Crystal record: SnNb3C2Ge2 (P3m1)

SnNb3C2Ge2 was modelled from SnSi3C2Ge2 (P3m1; itself made from SiC by substitution) by replacing Si by Nb.

How was it computed?
Structure relaxed by PBE in the program GPAW. Also run on that structure: SCAN (VASP). Relaxed separately: the machine-learned potential PET-OMAD-S.

Computing times, on virtual CPUs of a shared server
Method | k-points | One run
PBE (GPAW) | 12×12×3 | 3.6 min on 2 CPUs
SCAN (VASP) | 12×12×3 | not given
PET-OMAD-S | n/a | under 1 s on 1 CPU
One run is the wall time to compute the 8-atom cell from scratch, at fixed geometry with those k-points, plus any analysis of its bands, orbitals and charges, which differs between methods.

The cell's proportions changed by 38% as it relaxed. A machine-learned potential finds that this structure, once disturbed, distorts and gains at least 189 meV per atom. The density of states is a broadened average over interpolated bands, and can be 20% or more from the value at the Fermi level itself. The formation energy's elemental references include diamond-cubic C.

Where are the atoms?
The crystal is trigonal (P3m1). Its primitive cell in fractional coordinates:
a, b, c = 3.305, 3.305, 15.159 Å; α, β, γ = 90°, 90°, 120°
C 0.6667 0.3333 0.2735
C 0 0 0.4601
Nb 0.6667 0.3333 0.1403
Nb 0 0 0.322
Nb 0 0 0.8287
Ge 0.3333 0.6667 0.7012
Ge 0 0 0.9998
Sn 0.3333 0.6667 0.5224

What does the calculation predict?
Property | PBE | PET-OMAD-S | SCAN
Formation energy (eV/atom) | 0.395 | 0.412 | n/a
Volume per atom (Å³) | 17.93 | 17.37 | n/a
Density of states at E_F (states/eV per atom) | 0.75 | n/a | 0.68

It has no band gap in PBE, and the states at the Fermi level are mainly Nb d.

What is known of its stability?
At 0 K, PET-OMAD-S finds it unstable, with imaginary vibration at the zone centre (down to 70i cm⁻¹). In PBE it is unstable against its elements.